Orthorhombic Al3BP3As from first principles

The starting structure is that of AlP (F-43m), with 1/4 of the P replaced by As and 1/4 of the Al replaced by B in one ordered arrangement.

Method
r2SCAN: meta-GGA DFT (our DFT code), gave the structure
HSE06: hybrid DFT (our DFT code), at the r2SCAN geometry
PBEsol: plane-wave DFT (our DFT code), relaxed for itself

Computing times, on virtual CPUs of a shared AMD EPYC server
Method | k-points | One run
r2SCAN (our DFT code) | 7×3×5 | 40 s on 1 CPU
r2SCAN (GPAW) | 7×3×5 | not given
PBEsol (our DFT code) | 7×3×5 | 19 s on 1 CPU
r2SCAN+D3(BJ) (our DFT code) | 7×3×5 | 17 s on 1 CPU
mTASK (VASP) | 7×3×5 | not given
HSE12 (VASP) | 4×2×3 | not given
HSE06 (our DFT code) | 7×3×5 | 64 s on 2 CPUs
RPA@r2SCAN (VASP) | n/a | not given
One run is the wall time to compute the 8-atom cell from scratch, at fixed geometry with those k-points, plus any analysis of its bands, orbitals and charges, which differs between methods. The RPA's time for a cell covers about twenty starts of its program, on the primitive cell and several k-meshes, which count as one run.

The formation energy's elemental references include orthorhombic P.

Structure
{"space_group": "Pmm2 (No. 25)", "abc_angstrom": [3.71, 7.524, 5.34], "angles": [90, 90, 90], "sites": [["B", "1b", 0, 0.5, 0.9919], ["Al", "1a", 0, 0, 0.9902], ["Al", "2h", 0.5, 0.2751, 0.502], ["P", "2g", 0, 0.2822, 0.772], ["P", "1d", 0.5, 0.5, 0.1961], ["As", "1c", 0.5, 0, 0.2738]]}

Properties
Method | Band gap (eV) | Formation energy (eV/atom) | Volume per atom (Å³) | Bulk modulus (GPa)
r2SCAN | 1.08 | −0.475 | 18.64 | n/a
HSE06 | 1.40 | n/a | n/a | n/a
PBEsol | 0.52 | −0.344 | 18.46 | 93

In r2SCAN the gap is nearly direct; the valence edge is mainly P p and As p. mTASK in the program VASP disagrees on the band gap, giving 1.75 eV.

Stability
At 0 K, PBEsol finds no imaginary vibration at the zone centre. The RPA's numerical error is about 5 meV per atom in a crystal with a clear gap and 15 in one without, or at times three times that, so it doesn't resolve smaller differences. In RPA@r2SCAN (VASP), at the r2SCAN geometry, this crystal's formation energy from the elements is −0.520 eV/atom.